Relaxed structures: In2Ga3As5

A uniaxial stress strained In2Ga3As5 along [100]. Positive strain is tensile. Indices refer to the conventional cell of the ordered crystal (C2). On the cubic axes of the simpler crystal in which Ga and In aren't told apart, [100] is of the type <210>. The atoms and the rest of the lattice relaxed, so that the only stress is the imposed one.

In2Ga3As5 (C2), -1.2% uniaxial strain along [100], relaxed in PBEsol (VASP):
{"group": "C2", "cell": {"a": 12.84, "b": 5.864, "c": 9.127, "beta": 134.21}, "sites": [["As", "2b", 0, 0.7169, 0.5], ["As", "4c", 0.0858, 0.2497, 0.2825], ["As", "4c", 0.1941, 0.7645, 0.0852], ["Ga", "2a", 0, 0.0024, 0], ["Ga", "4c", 0.1043, 0.5004, 0.8075], ["In", "4c", 0.1997, 0.0007, 0.6037]]}

In2Ga3As5 (C2), -1.2% uniaxial strain along [100], relaxed in PBE+D3 (SIESTA):
{"group": "C2", "cell": {"a": 13.03, "b": 5.951, "c": 9.261, "beta": 134.19}, "sites": [["As", "2b", 0, 0.7182, 0.5], ["As", "4c", 0.0866, 0.2496, 0.2835], ["As", "4c", 0.1943, 0.7639, 0.0859], ["Ga", "2a", 0, 0.0025, 0], ["Ga", "4c", 0.1041, 0.5004, 0.8073], ["In", "4c", 0.1996, 0.0008, 0.6036]]}

In2Ga3As5 (C2), -2.4% uniaxial strain along [100], relaxed in PBEsol (VASP):
{"group": "C2", "cell": {"a": 12.684, "b": 5.895, "c": 9.057, "beta": 133.6}, "sites": [["As", "2b", 0, 0.7161, 0.5], ["As", "4c", 0.0859, 0.249, 0.2825], ["As", "4c", 0.1941, 0.7639, 0.0852], ["Ga", "2a", 0, 0.0029, 0], ["Ga", "4c", 0.1043, 0.5009, 0.8075], ["In", "4c", 0.1994, 0.0016, 0.6035]]}

In2Ga3As5 (C2), -2.4% uniaxial strain along [100], relaxed in PBE+D3 (SIESTA):
{"group": "C2", "cell": {"a": 12.871, "b": 5.982, "c": 9.188, "beta": 133.61}, "sites": [["As", "2b", 0, 0.7176, 0.5], ["As", "4c", 0.0865, 0.249, 0.2833], ["As", "4c", 0.1943, 0.7633, 0.0858], ["Ga", "2a", 0, 0.0029, 0], ["Ga", "4c", 0.1042, 0.5009, 0.8074], ["In", "4c", 0.1995, 0.0015, 0.6035]]}

In2Ga3As5 (C2), -3.6% uniaxial strain along [100], relaxed in PBEsol (VASP):
{"group": "C2", "cell": {"a": 12.528, "b": 5.925, "c": 8.982, "beta": 132.94}, "sites": [["As", "2b", 0, 0.7156, 0.5], ["As", "4c", 0.0858, 0.2485, 0.2825], ["As", "4c", 0.1941, 0.7633, 0.0851], ["Ga", "2a", 0, 0.0033, 0], ["Ga", "4c", 0.1043, 0.5014, 0.8075], ["In", "4c", 0.1993, 0.0024, 0.6034]]}

In2Ga3As5 (C2), -3.6% uniaxial strain along [100], relaxed in PBE+D3 (SIESTA):
{"group": "C2", "cell": {"a": 12.713, "b": 6.012, "c": 9.112, "beta": 132.96}, "sites": [["As", "2b", 0, 0.717, 0.5], ["As", "4c", 0.0865, 0.2484, 0.2833], ["As", "4c", 0.1943, 0.7628, 0.0857], ["Ga", "2a", 0, 0.0034, 0], ["Ga", "4c", 0.1042, 0.5013, 0.8073], ["In", "4c", 0.1994, 0.0023, 0.6035]]}

In2Ga3As5 (C2), -3.6% uniaxial strain along [100], other dimensions held, relaxed in PBEsol (VASP):
{"group": "C2", "cell": {"a": 12.528, "b": 5.834, "c": 9.032, "beta": 133.72}, "sites": [["As", "2b", 0, 0.7141, 0.5], ["As", "4c", 0.0859, 0.248, 0.2824], ["As", "4c", 0.194, 0.7633, 0.0849], ["Ga", "2a", 0, 0.0036, 0], ["Ga", "4c", 0.1041, 0.5018, 0.8076], ["In", "4c", 0.1991, 0.0031, 0.6035]]}

In2Ga3As5 (C2), -3.6% uniaxial strain along [100], other dimensions held, relaxed in PBE+D3 (SIESTA):
{"group": "C2", "cell": {"a": 12.713, "b": 5.921, "c": 9.166, "beta": 133.7}, "sites": [["As", "2b", 0, 0.7154, 0.5], ["As", "4c", 0.0867, 0.248, 0.2834], ["As", "4c", 0.1941, 0.7626, 0.0855], ["Ga", "2a", 0, 0.0039, 0], ["Ga", "4c", 0.104, 0.5016, 0.8074], ["In", "4c", 0.1991, 0.0032, 0.6035]]}
